Relaxed structures from a DFT study of interstitial H in ZrSiO4 (I41/amd)

They can include metastable forms and reference structures, such as a clean host or a free molecule. Learned potentials proposed many of the starting structures, and made any amorphous part.

A periodic cell (HO168Si42Zr42, atomic moments summing to 0.7 μB), relaxed in r2SCAN:
253
Lattice="-13.2452 0 5.988 -6.6226 -13.2452 0 3.3113 3.3113 14.9701" pbc="T T T"
O -4.531 -8.278 0.324
Si -3.312 -4.969 0.749
O -6.622 -12.782 1.111
O -6.622 -10.362 1.16
O -9.92 -12.808 1.82
O -3.311 -6.189 1.821
O -3.316 -3.749 1.819
Si -6.622 -11.582 2.237
Si -6.622 -4.967 2.245
Zr -3.313 -1.661 2.249
O -7.844 -8.276 2.672
O -5.402 -8.276 2.672
O -5.404 -1.653 2.671
O -1.228 -1.728 2.672
H -0.019 0 2.993
O -12.026 -11.592 3.317
O -7.85 -11.517 3.315
O -5.396 -11.521 3.316
O -7.842 -4.966 3.317
O -5.403 -4.966 3.318
Zr -9.935 -11.583 3.741
Si -6.623 -8.276 3.743
Zr -9.932 -4.968 3.742
Zr -3.311 -4.965 3.743
Si -6.624 -1.656 3.743
O -9.939 -9.496 4.169
O -9.935 -7.057 4.167
O -3.311 -7.057 4.167
O -9.934 -2.876 4.167
O -3.321 -2.876 4.17
O -3.297 -0.436 4.168
O -13.245 -9.501 4.815
O -6.622 -9.487 4.827
O -13.245 -7.063 4.814
O -6.623 -7.054 4.813
O -6.624 -2.875 4.815
O -6.623 -0.436 4.814
O 0 -0.462 4.877
Zr -13.246 -11.59 5.241
Si -9.935 -8.276 5.24
Zr -13.245 -4.978 5.241
Zr -6.621 -4.966 5.239
Si -9.933 -1.655 5.237
Si -3.309 -1.656 5.242
Zr -6.622 -11.573 5.254
O -17.773 -11.584 5.655
O -15.334 -11.595 5.666
O -11.152 -11.59 5.664
O -8.713 -11.588 5.667
O -11.152 -4.968 5.664
O -8.713 -4.967 5.663
O -4.532 -4.967 5.665
O -2.092 -4.968 5.664
O -15.336 -8.279 6.312
O -11.155 -8.278 6.313
O -8.716 -8.277 6.313
O -4.53 -8.277 6.312
O -11.154 -1.656 6.308
O -8.716 -1.655 6.312
O -4.534 -1.651 6.309
O -2.094 -1.66 6.32
Si -16.559 -11.588 6.733
Si -9.934 -11.59 6.739
Zr -13.247 -8.279 6.738
Zr -6.623 -8.268 6.736
Si -9.932 -4.969 6.736
Si -3.311 -4.966 6.736
Zr -13.244 -1.672 6.723
Zr -6.622 -1.655 6.735
O -13.245 -3.757 7.149
O -13.244 -10.37 7.162
O -6.624 -10.367 7.164
O -13.245 -6.191 7.163
O -6.623 -6.182 7.162
O -6.624 -3.745 7.161
O -6.623 0.435 7.162
O -0.001 0.443 7.169
O -16.547 -10.369 7.806
O -9.933 -10.369 7.81
O -9.933 -6.188 7.809
O -3.312 -6.186 7.807
O -9.929 -3.749 7.807
O -3.313 -3.748 7.81
O -9.947 0.437 7.808
O -3.312 0.437 7.811
Si -13.244 -11.59 8.233
Si -6.624 -11.586 8.239
Zr -16.557 -8.279 8.234
Zr -9.935 -8.277 8.235
Zr -3.31 -8.277 8.232
Si -13.245 -4.969 8.233
Si -6.623 -4.964 8.235
Zr -9.932 -1.661 8.235
Zr -3.31 -1.656 8.232
O -14.465 -8.279 8.659
O -12.026 -8.279 8.659
O -7.842 -8.276 8.658
O -5.404 -8.276 8.657
O -12.018 -1.724 8.66
O -7.842 -1.653 8.659
O -5.403 -1.654 8.657
O -1.22 -1.657 8.666
O -14.464 -11.592 9.305
O -12.026 -11.59 9.307
O -14.466 -4.968 9.303
O -12.024 -4.968 9.304
O -7.843 -4.966 9.307
O -5.404 -4.965 9.306
O -1.22 1.66 9.311
O 1.219 1.661 9.31
Zr -16.555 -11.585 9.728
Si -13.245 -8.279 9.731
Si -6.623 -8.277 9.731
Zr -9.935 -4.966 9.731
Zr -3.312 -4.967 9.729
Si -13.245 -1.662 9.738
Si -6.621 -1.654 9.731
Si 0 -1.655 9.737
Zr -3.311 1.656 9.732
O -16.552 -9.497 10.157
O -9.934 -9.498 10.155
O -9.934 -7.059 10.155
O -3.312 -7.058 10.151
O -9.925 -2.876 10.158
O -3.313 -2.874 10.155
O -9.947 -0.437 10.156
O -3.313 -0.435 10.155
O -13.245 -9.499 10.803
O -6.623 -9.496 10.803
O -13.245 -7.059 10.803
O -6.623 -7.058 10.803
O -13.245 -2.882 10.816
O -6.622 -2.874 10.803
O -6.622 -0.434 10.802
O 0 -0.435 10.808
Si -16.555 -8.276 11.227
Si -9.934 -8.278 11.228
Si -3.311 -8.279 11.221
Zr -13.245 -4.964 11.227
Zr -6.623 -4.966 11.228
Si -9.936 -1.657 11.231
Si -3.312 -1.654 11.227
Zr -6.621 1.656 11.229
Zr 0 1.657 11.23
O -4.531 -4.962 11.649
O 2.092 1.651 11.649
O -17.777 -11.59 11.655
O -15.338 -11.591 11.65
O -11.153 -4.969 11.652
O -8.714 -4.968 11.653
O -2.092 -4.963 11.65
O -4.531 1.656 11.653
O -2.092 1.656 11.654
O -15.336 -8.278 12.3
O -11.153 -8.28 12.3
O -8.715 -8.279 12.3
O -4.532 -8.277 12.292
O -11.151 -1.661 12.309
O -8.712 -1.651 12.298
O -4.531 -1.654 12.3
O -2.092 -1.654 12.3
Zr -13.245 -8.279 12.724
Zr -6.623 -8.276 12.726
Si -9.934 -4.967 12.724
Si -3.312 -4.959 12.722
Zr -13.245 -1.664 12.739
Zr -6.622 -1.656 12.725
Zr -0.001 -1.657 12.727
Si -9.933 1.654 12.725
Si -3.312 1.656 12.726
O -13.245 -10.371 13.149
O -6.623 -10.369 13.149
O -13.245 -6.191 13.149
O -6.623 -6.184 13.148
O -6.622 -3.746 13.149
O -6.622 0.436 13.148
O -13.245 -3.754 13.155
O 0.001 0.436 13.152
O -16.557 -10.37 13.795
O -9.934 -10.37 13.798
O -9.934 -6.187 13.797
O -3.311 -6.179 13.791
O -9.933 -3.749 13.798
O -3.311 -3.742 13.797
O -9.933 0.435 13.798
O -3.311 0.436 13.798
Zr -9.934 -8.278 14.222
Zr -3.311 -8.269 14.207
Si -13.245 -4.974 14.224
Si -6.623 -4.966 14.222
Zr -9.934 -1.658 14.22
Zr -3.311 -1.656 14.223
Si -6.622 1.655 14.221
Si 0 1.657 14.221
O -14.464 -8.28 14.646
O -12.025 -8.28 14.647
O -7.845 -8.282 14.648
O -5.406 -8.272 14.638
O -7.842 -1.655 14.646
O -5.403 -1.654 14.646
O -1.22 -1.656 14.646
O -12.025 -1.657 14.655
O -14.464 -4.971 15.296
O -12.025 -4.971 15.297
O -7.843 -4.965 15.294
O -5.403 -4.965 15.294
O -7.842 1.654 15.293
O -5.403 1.655 15.294
O -1.218 1.658 15.296
O 1.221 1.656 15.292
Si -13.245 -8.28 15.719
Si -6.62 -8.276 15.715
Zr -9.933 -4.968 15.718
Zr -3.311 -4.969 15.719
Si -6.622 -1.656 15.719
Zr -9.934 1.654 15.717
Zr -3.313 1.655 15.717
O -16.556 -9.499 16.138
O -9.934 -9.499 16.144
O -9.934 -7.059 16.144
O -9.933 -2.876 16.143
O -3.311 -2.875 16.143
O -9.933 -0.438 16.143
O -3.31 -0.434 16.144
O -13.244 -9.499 16.791
O -13.244 -7.06 16.792
O -6.633 -7.057 16.789
O -13.245 -2.876 16.796
O -6.622 -2.875 16.791
O -6.623 -0.437 16.791
Si -9.936 -8.279 17.216
Zr -13.245 -4.968 17.218
Zr -6.622 -4.968 17.215
Si -9.934 -1.657 17.216
Zr -6.623 1.655 17.214
O -11.153 -4.969 17.64
O -8.714 -4.968 17.64
O -8.714 1.651 17.636
O -4.531 1.655 17.639
O -15.337 -8.278 18.28
O -11.154 -8.279 18.289
O -11.152 -1.658 18.289
O -8.715 -1.658 18.289
Zr -13.247 -8.278 18.714
Si -9.933 -4.971 18.712
Si -9.933 1.653 18.707
O -13.244 -6.186 19.136
O -13.245 -3.748 19.139
O -6.622 2.875 19.135
O -9.934 0.433 19.782
O -9.933 2.869 19.777
Si -13.245 -4.968 20.21
O -12.026 -1.657 20.634

A periodic cell (HO64Si16Zr16, charge +1), relaxed in r2SCAN:
97
Lattice="6.6226 -6.6226 5.988 6.6226 6.6226 5.988 -6.6226 -6.6226 5.988" pbc="T T T"
O -1.206 -1.652 2.658
O 1.238 -1.653 2.658
Si 0.014 -1.657 3.729
Zr 3.366 1.528 3.696
O 3.318 -2.888 4.153
O 3.312 -0.466 4.154
O 0.013 -2.874 4.803
O 0.015 -0.437 4.804
Zr 0.01 -4.966 5.223
Si 3.314 -1.685 5.237
O 2.108 -4.987 5.646
O 4.542 -4.969 5.649
O 4.531 1.632 5.63
O 2.102 1.729 5.644
O -4.517 -4.946 5.663
O -2.08 -4.936 5.656
O 2.091 -1.658 6.298
O 4.532 -1.66 6.304
Si 3.325 -4.958 6.724
Si -3.294 -4.943 6.731
Zr 0.007 -1.661 6.726
Zr 6.616 -1.655 6.719
Si 3.332 1.667 6.727
Zr 6.645 4.973 6.726
O -0.002 -6.183 7.149
O 0.02 -3.742 7.145
O 6.631 0.437 7.146
O 6.628 2.876 7.149
O 6.644 -6.183 7.151
O 6.648 -3.741 7.155
O -3.277 -6.193 7.782
O 3.338 -6.173 7.804
O -3.295 -3.745 7.844
O 3.313 -3.735 7.791
O 3.301 0.442 7.785
O 3.338 2.895 7.785
Zr -3.303 -8.302 8.204
Zr 3.322 -8.261 8.247
Si 0.022 -4.961 8.214
Si 6.653 -4.964 8.224
Zr 3.308 -1.647 8.225
Si 6.63 1.655 8.222
O -1.221 -8.277 8.648
O 5.409 -1.661 8.647
O 1.201 -1.648 8.64
O 7.857 -1.639 8.64
O 1.222 -8.277 8.655
O -1.266 -1.705 8.68
O -1.206 -4.951 9.286
O 1.232 -4.968 9.293
O 5.429 -4.954 9.296
O 7.878 -4.981 9.296
O 7.856 1.649 9.29
O 5.409 1.656 9.293
Si 0.001 -8.279 9.723
Zr 3.324 -4.951 9.704
Si -0.013 -1.657 9.721
Si 6.633 -1.649 9.713
Zr 3.32 1.664 9.72
Zr 9.947 1.67 9.713
O 3.318 -9.488 10.137
O 3.327 -7.044 10.142
O 3.31 -2.864 10.133
O 3.318 -0.423 10.141
O 9.975 -0.449 10.097
O 9.702 -2.904 10.337
O -0.002 -9.497 10.796
O -0.006 -7.054 10.79
H 8.93 -3.344 10.834
O 0 -2.875 10.798
O 6.707 -2.877 10.784
O 0.004 -0.432 10.787
O 6.618 -0.437 10.793
Zr 0.013 -11.587 11.218
Si 3.319 -8.268 11.202
Zr 0.017 -4.966 11.22
Zr 6.603 -4.984 11.217
Si 3.32 -1.647 11.207
Si 9.939 -1.521 11.279
O 2.099 -4.957 11.63
O 4.536 -4.945 11.63
O 2.099 -8.269 12.276
O 4.533 -8.27 12.284
O 2.106 -1.651 12.286
O 4.542 -1.671 12.276
O 8.716 -1.556 12.322
O 11.176 -1.619 12.289
Si 3.315 -4.953 12.697
Zr 6.617 -1.646 12.723
O 6.624 -6.188 13.137
O 6.632 -3.745 13.132
O 3.322 -6.181 13.759
O 3.315 -3.747 13.781
Zr 3.296 -8.241 14.143
Si 6.633 -4.963 14.209
O 5.408 -4.965 15.275
O 7.853 -4.957 15.283

A periodic cell (HO64Si16Zr16, charge +1), relaxed in r2SCAN:
97
Lattice="6.6226 -6.6226 5.988 6.6226 6.6226 5.988 -6.6226 -6.6226 5.988" pbc="T T T"
O -1.25 -1.606 2.685
O 1.208 -1.649 2.658
Si -0.008 -1.642 3.738
Zr 3.319 1.652 3.722
O 3.314 -2.876 4.154
O 3.316 -0.434 4.151
O 0.01 -2.866 4.805
O -0.005 -0.421 4.811
Zr 0.012 -4.957 5.235
Si 3.317 -1.653 5.224
O -4.511 -4.942 5.646
O 4.524 1.66 5.65
O 2.106 -4.978 5.661
O 4.548 -4.978 5.654
O -2.079 -4.948 5.653
O 2.095 1.655 5.654
O 2.101 -1.642 6.301
O 4.537 -1.64 6.297
Si -3.296 -4.963 6.727
Si 3.331 -4.974 6.72
Zr 0.012 -1.651 6.731
Zr 6.618 -1.654 6.737
Si 3.307 1.663 6.726
Zr 6.628 4.98 6.729
O 6.653 -6.181 7.143
O 6.635 -3.741 7.148
O 6.651 2.874 7.142
O 0.02 -6.177 7.162
O 0.028 -3.739 7.158
O 6.599 0.44 7.154
O -3.306 -6.187 7.793
O 3.341 -6.174 7.828
O -3.293 -3.754 7.811
O 3.344 -3.731 7.776
O 3.323 0.453 7.802
O 3.315 2.889 7.788
Zr -3.311 -8.27 8.226
Zr 3.3 -8.289 8.185
Si 0.035 -4.956 8.235
Si 6.658 -4.963 8.211
Zr 3.315 -1.618 8.208
Si 6.633 1.659 8.228
O -1.215 -8.272 8.65
O 1.235 -1.64 8.648
O 1.233 -8.26 8.652
O -1.207 -1.664 8.655
O 5.397 -1.665 8.656
O 7.844 -1.633 8.658
O -1.198 -4.962 9.302
O 5.429 -4.966 9.278
O 7.861 -4.959 9.297
O 1.254 -4.942 9.316
O 7.858 1.641 9.294
O 5.411 1.682 9.297
Zr 3.387 -4.856 9.642
Si 0.007 -8.267 9.722
Si 0.015 -1.65 9.722
Si 6.623 -1.644 9.727
Zr 3.327 1.667 9.725
Zr 9.944 1.654 9.731
O 3.334 -9.448 10.11
O 3.327 -0.419 10.143
O 3.284 -2.858 10.154
O 9.939 -2.88 10.151
O 9.944 -0.436 10.151
O 3.135 -6.953 10.356
O 0.008 -9.485 10.795
O 0.028 -7.043 10.795
O 0.028 -2.872 10.797
O 6.629 -2.868 10.795
O 0.005 -0.43 10.794
O 6.612 -0.426 10.801
H 2.426 -6.234 11.112
Zr 0.016 -11.578 11.211
Zr -0.057 -4.952 11.219
Zr 6.648 -4.956 11.225
Si 9.94 -1.657 11.216
Si 3.313 -1.626 11.223
Si 3.309 -8.326 11.263
O 4.537 -4.9 11.62
O 2.111 -5.206 11.669
O 2.095 -8.33 12.33
O 4.546 -8.303 12.297
O 4.532 -1.652 12.292
O 11.158 -1.662 12.292
O 2.091 -1.64 12.288
O 8.722 -1.647 12.292
Si 3.378 -4.981 12.743
Zr 6.619 -1.641 12.716
O 6.617 -6.174 13.14
O 6.641 -3.734 13.142
O 3.392 -6.2 13.799
O 3.27 -3.744 13.765
Zr 3.321 -8.294 14.237
Si 6.634 -4.954 14.214
O 7.859 -4.957 15.283
O 5.412 -4.94 15.284

A periodic cell (HO64Si16Zr16, charge +1), relaxed in HSE06:
97
Lattice="6.6226 -6.6226 5.988 6.6226 6.6226 5.988 -6.6226 -6.6226 5.988" pbc="T T T"
H 1.359 0.32 1.416
O -1.206 -1.635 2.635
O 1.215 -1.725 2.657
Si -0.002 -1.66 3.734
Zr 3.307 1.671 3.76
O 3.29 -0.443 4.133
O 3.334 -2.881 4.16
O -0.027 -2.87 4.815
O 0.019 -0.429 4.792
Zr 0.006 -4.963 5.238
Si 3.305 -1.652 5.226
O 2.118 -4.954 5.641
O -4.54 -4.9 5.622
O 4.525 1.645 5.648
O -2.099 -4.996 5.665
O 4.574 -5.028 5.69
O 2.093 1.656 5.667
O 2.089 -1.658 6.306
O 4.523 -1.641 6.301
Si 3.323 -4.972 6.731
Si -3.329 -4.939 6.71
Zr -0.007 -1.655 6.731
Zr 6.611 -1.646 6.726
Si 3.313 1.653 6.735
Zr 6.593 4.838 6.726
O 0.012 -6.178 7.136
O 6.577 -3.768 7.117
O 6.623 0.42 7.15
O 6.602 2.829 7.142
O -0.009 -3.746 7.151
O 6.979 -6.193 7.294
O -3.56 -6.184 7.753
O 3.291 -6.185 7.811
O -3.285 -3.755 7.813
O 3.315 -3.752 7.803
O 3.312 0.44 7.812
O 3.327 2.873 7.805
Zr -3.313 -8.316 8.225
Zr 3.296 -8.276 8.231
Si -0.012 -4.967 8.217
Zr 3.299 -1.656 8.226
Si 6.619 1.622 8.236
Si 6.637 -4.857 8.29
O 1.206 -8.281 8.637
O -1.228 -8.249 8.634
O 5.398 -1.655 8.641
O 7.827 -1.684 8.645
O -1.224 -1.629 8.656
O 1.204 -1.644 8.659
O -1.245 -5.01 9.275
O 1.194 -4.961 9.306
O 5.39 -5 9.276
O 5.407 1.642 9.311
O 7.839 1.654 9.301
O 7.837 -4.83 9.356
Si -0.01 -8.266 9.706
Zr 3.286 -4.967 9.719
Si 6.61 -1.654 9.723
Si -0.012 -1.637 9.737
Zr 9.925 1.644 9.722
Zr 3.32 1.656 9.711
O 3.328 -9.491 10.136
O 3.294 -7.062 10.143
O 3.307 -2.872 10.142
O 9.918 -0.439 10.142
O 9.949 -2.871 10.152
O 3.283 -0.434 10.15
O -0.022 -9.488 10.775
O 0 -7.065 10.796
O -0.034 -2.882 10.793
O 6.577 -2.864 10.808
O -0.006 -0.438 10.849
O 6.625 -0.435 10.795
Zr 0.004 -11.547 11.142
Si 3.306 -8.279 11.22
Zr -0.009 -4.995 11.202
Zr 6.612 -4.961 11.243
Si 3.289 -1.656 11.219
Si 9.927 -1.651 11.222
O 2.078 -4.965 11.64
O 4.513 -4.973 11.629
O 2.086 -8.299 12.294
O 4.521 -8.267 12.299
O 2.061 -1.686 12.289
O 8.711 -1.664 12.295
O 4.497 -1.633 12.308
O 11.147 -1.636 12.299
Si 3.3 -4.976 12.71
Zr 6.613 -1.646 12.703
O 6.613 -6.178 13.126
O 6.602 -3.745 13.131
O 3.298 -6.186 13.792
O 3.31 -3.762 13.792
Zr 3.308 -8.276 14.214
Si 6.613 -4.964 14.197
O 5.405 -4.966 15.286
O 7.83 -4.96 15.272

A periodic cell (HO64Si16Zr16, net moment 1 μB), relaxed in HSE06:
97
Lattice="6.6226 -6.6226 5.988 6.6226 6.6226 5.988 -6.6226 -6.6226 5.988" pbc="T T T"
O -1.224 -1.734 2.658
O 1.222 -1.73 2.658
Si -0.001 -1.677 3.74
Zr 3.312 1.651 3.731
O 3.319 -2.881 4.155
O 3.296 -0.449 4.151
O 0 -2.892 4.822
O -0.001 -0.476 4.865
Zr -0.002 -4.975 5.228
Si 3.31 -1.664 5.23
O -4.524 -4.97 5.644
O 4.523 -4.97 5.644
O 4.524 1.644 5.649
O -2.094 -4.982 5.652
O 2.093 -4.982 5.651
O 2.092 1.645 5.651
O 2.098 -1.67 6.311
O 4.528 -1.658 6.304
Si -3.313 -4.975 6.725
Si 3.312 -4.975 6.725
Zr -0.001 -1.672 6.736
Zr 6.622 -1.665 6.726
Si 3.309 1.644 6.727
Zr 6.623 4.94 6.711
O 0 -6.195 7.149
O 6.622 -6.164 7.09
O 6.622 -3.749 7.132
O 6.622 0.427 7.15
O 6.622 2.852 7.133
O -0.001 -3.767 7.15
O -3.327 -6.192 7.804
O 3.326 -6.191 7.804
O -3.304 -3.759 7.801
O 3.302 -3.759 7.801
O 3.31 0.43 7.803
O 3.306 2.862 7.8
Zr -3.311 -8.292 8.223
Zr 3.308 -8.292 8.224
Si -0.001 -4.981 8.226
Si 6.622 -4.963 8.215
Zr 3.312 -1.665 8.222
Si 6.622 1.646 8.222
O -1.217 -8.283 8.642
O 1.215 -8.283 8.643
O -1.218 -1.671 8.644
O 1.216 -1.671 8.644
O 5.405 -1.667 8.646
O 7.838 -1.666 8.646
H 6.602 -6.632 8.971
O -1.217 -4.979 9.301
O 1.216 -4.979 9.3
O 5.399 -4.906 9.296
O 7.845 -4.911 9.297
O 5.405 1.649 9.297
O 7.839 1.649 9.297
Si -0.001 -8.282 9.718
Zr 3.309 -4.971 9.721
Si -0.001 -1.667 9.717
Si 6.622 -1.663 9.721
Zr 3.312 1.648 9.722
Zr 9.933 1.648 9.72
O 3.302 -9.504 10.143
O 3.327 -7.071 10.139
O 3.306 -2.879 10.143
O 9.938 -2.879 10.143
O 3.31 -0.448 10.139
O 9.934 -0.448 10.139
O -0.001 -9.497 10.793
O -0.001 -7.067 10.794
O -0.001 -2.882 10.796
O 6.622 -2.87 10.809
O -0.001 -0.453 10.789
O 6.622 -0.445 10.794
Zr -0.001 -11.59 11.206
Si 3.312 -8.287 11.218
Zr -0.001 -4.983 11.22
Zr 6.621 -4.957 11.232
Si 3.309 -1.661 11.216
Si 9.935 -1.662 11.216
O 2.097 -4.979 11.637
O 4.53 -4.978 11.639
O 2.093 -8.28 12.291
O 4.523 -8.293 12.299
O 2.092 -1.662 12.292
O 4.524 -1.661 12.294
O 8.72 -1.661 12.294
O 11.152 -1.662 12.292
Si 3.313 -4.978 12.715
Zr 6.622 -1.658 12.711
O 6.622 -6.188 13.142
O 6.622 -3.758 13.135
O 3.311 -6.193 13.791
O 3.315 -3.761 13.788
Zr 3.309 -8.287 14.209
Si 6.622 -4.974 14.214
O 5.405 -4.969 15.287
O 7.839 -4.969 15.287

A periodic cell (HO64Si16Zr16, charge -1), relaxed in HSE06:
97
Lattice="6.6226 -6.6226 5.988 6.6226 6.6226 5.988 -6.6226 -6.6226 5.988" pbc="T T T"
O -1.247 -1.781 2.622
O 1.245 -1.777 2.626
H -0.009 -0.009 2.982
Si -0.002 -1.47 3.673
Zr 3.288 1.654 3.735
O 3.331 -2.883 4.159
O 3.289 -0.451 4.155
O -0.003 -2.79 4.766
O 0.001 -0.44 4.978
Zr -0.002 -4.888 5.195
Si 3.317 -1.667 5.232
O -4.508 -4.97 5.635
O -2.086 -4.971 5.65
O 2.084 -4.97 5.649
O 4.506 -4.97 5.635
O 4.523 1.635 5.648
O 2.093 1.652 5.67
O 2.115 -1.672 6.319
O 4.537 -1.669 6.307
Si -3.307 -4.972 6.723
Si 3.305 -4.973 6.723
Zr -0.001 -1.652 6.705
Si 3.314 1.641 6.731
Zr 6.622 4.928 6.701
Zr 6.622 -1.752 6.758
O 6.623 -6.2 6.975
O 0 -6.183 7.142
O -0.001 -3.757 7.131
O 6.623 2.819 7.103
O 6.621 -3.85 7.192
O 6.622 0.394 7.161
O -3.335 -6.189 7.8
O 3.334 -6.19 7.8
O -3.295 -3.757 7.797
O 3.292 -3.758 7.797
O 3.316 0.428 7.808
O 3.306 2.859 7.801
Zr -3.334 -8.295 8.222
Zr 3.332 -8.297 8.221
Si -0.001 -4.972 8.216
Zr 3.31 -1.67 8.219
Si 6.622 1.632 8.21
Si 6.621 -5.17 8.281
O -1.223 -1.691 8.635
O 1.221 -1.691 8.634
O -1.219 -8.286 8.653
O 1.218 -8.287 8.654
O 5.404 -1.677 8.657
O 7.838 -1.677 8.656
O -1.221 -4.976 9.289
O 1.219 -4.977 9.289
O 5.376 -4.86 9.332
O 7.867 -4.865 9.332
O 5.404 1.66 9.286
O 7.839 1.661 9.287
Si -0.001 -8.292 9.728
Zr 3.333 -4.968 9.724
Si -0.001 -1.687 9.7
Si 6.622 -1.648 9.734
Zr 3.311 1.654 9.724
Zr 9.933 1.655 9.723
O 3.293 -9.506 10.147
O 3.334 -7.074 10.142
O 3.304 -2.876 10.142
O 9.937 -2.877 10.141
O 3.317 -0.444 10.135
O 9.926 -0.444 10.135
O -0.001 -0.465 10.747
O -0.002 -9.506 10.813
O -0.001 -7.08 10.801
O -0.001 -2.9 10.784
O 6.623 -2.836 10.839
O 6.622 -0.41 10.783
Zr -0.001 -11.609 11.236
Si 3.305 -8.29 11.22
Zr -0.001 -5.012 11.211
Zr 6.622 -4.945 11.243
Si 3.314 -1.658 11.211
Si 9.929 -1.658 11.21
O 2.098 -4.989 11.636
O 4.528 -4.971 11.658
O 2.084 -8.292 12.294
O 4.506 -8.292 12.308
O 2.093 -1.668 12.273
O 4.522 -1.652 12.295
O 8.722 -1.651 12.296
O 11.151 -1.669 12.272
Si 3.307 -4.982 12.72
Zr 6.622 -1.632 12.719
O 6.622 -3.742 13.147
O 6.622 -6.175 13.185
O 3.304 -6.195 13.796
O 3.314 -3.763 13.789
Zr 3.31 -8.293 14.206
Si 6.622 -4.954 14.232
O 5.4 -4.95 15.297
O 7.844 -4.95 15.297

A periodic cell (HO64Si16Zr16, net moment 1 μB), relaxed in HSE06:
97
Lattice="6.6226 -6.6226 5.988 6.6226 6.6226 5.988 -6.6226 -6.6226 5.988" pbc="T T T"
H 1.359 0.336 1.423
O 1.229 -1.704 2.698
O -1.237 -1.639 2.696
Si -0.006 -1.659 3.745
Zr 3.312 1.669 3.755
O 3.291 -0.441 4.137
O 3.334 -2.89 4.162
O -0.02 -2.872 4.829
O 0.018 -0.426 4.809
Zr 0.006 -4.967 5.232
Si 3.304 -1.655 5.219
O 2.117 -4.958 5.641
O -4.534 -4.907 5.623
O 4.509 1.635 5.639
O -2.094 -4.993 5.668
O 4.571 -5.029 5.689
O 2.085 1.654 5.669
O 2.089 -1.659 6.3
O 4.519 -1.646 6.297
Si 3.323 -4.976 6.73
Si -3.323 -4.937 6.711
Zr -0.006 -1.654 6.729
Zr 6.61 -1.641 6.716
Si 3.308 1.649 6.733
Zr 6.597 4.896 6.721
O 0.011 -6.169 7.138
O 6.568 -3.752 7.12
O 6.57 2.778 7.128
O -0.006 -3.745 7.154
O 6.625 0.385 7.167
O 6.995 -6.147 7.291
O -3.519 -6.169 7.771
O 3.281 -6.18 7.814
O 3.316 -3.753 7.797
O -3.288 -3.746 7.802
O 3.313 0.434 7.806
O 3.309 2.858 7.813
Zr -3.326 -8.316 8.208
Zr 3.313 -8.281 8.209
Si -0.011 -4.964 8.224
Zr 3.302 -1.658 8.221
Si 6.611 1.612 8.229
Si 6.641 -4.841 8.292
O 1.207 -8.275 8.64
O -1.232 -8.247 8.64
O 5.395 -1.662 8.64
O 7.826 -1.691 8.644
O -1.227 -1.627 8.637
O 1.208 -1.641 8.642
O -1.248 -5.002 9.274
O 1.199 -4.96 9.305
O 5.393 -4.997 9.276
O 5.406 1.628 9.32
O 7.834 1.65 9.301
O 7.838 -4.821 9.362
Si -0.01 -8.259 9.709
Zr 3.281 -4.971 9.719
Si 6.608 -1.656 9.72
Si -0.012 -1.637 9.721
Zr 9.92 1.642 9.719
Zr 3.321 1.655 9.711
O 3.317 -9.5 10.141
O 3.288 -7.057 10.147
O 3.323 -2.871 10.135
O 9.925 -2.871 10.136
O 3.304 -0.438 10.139
O 9.903 -0.444 10.134
O -0.033 -2.891 10.745
O -0.019 -9.489 10.772
O -0.003 -7.056 10.797
O 6.572 -2.871 10.798
O -0.003 -0.407 10.787
O 6.625 -0.434 10.785
Zr 0.004 -11.563 11.143
Si 3.304 -8.28 11.212
Zr -0.013 -4.958 11.231
Zr 6.612 -4.959 11.249
Si 3.324 -1.655 11.219
Si 9.891 -1.659 11.22
O 2.085 -4.968 11.638
O 4.516 -4.972 11.632
O 2.087 -8.299 12.291
O 4.521 -8.268 12.29
O 2.143 -1.671 12.309
O 8.659 -1.668 12.274
O 11.063 -1.663 12.314
O 4.546 -1.632 12.292
Si 3.301 -4.975 12.709
Zr 6.613 -1.643 12.713
O 6.611 -6.177 13.133
O 6.601 -3.745 13.133
O 3.298 -6.188 13.787
O 3.319 -3.768 13.795
Zr 3.303 -8.277 14.212
Si 6.611 -4.961 14.201
O 5.399 -4.957 15.282
O 7.832 -4.955 15.27
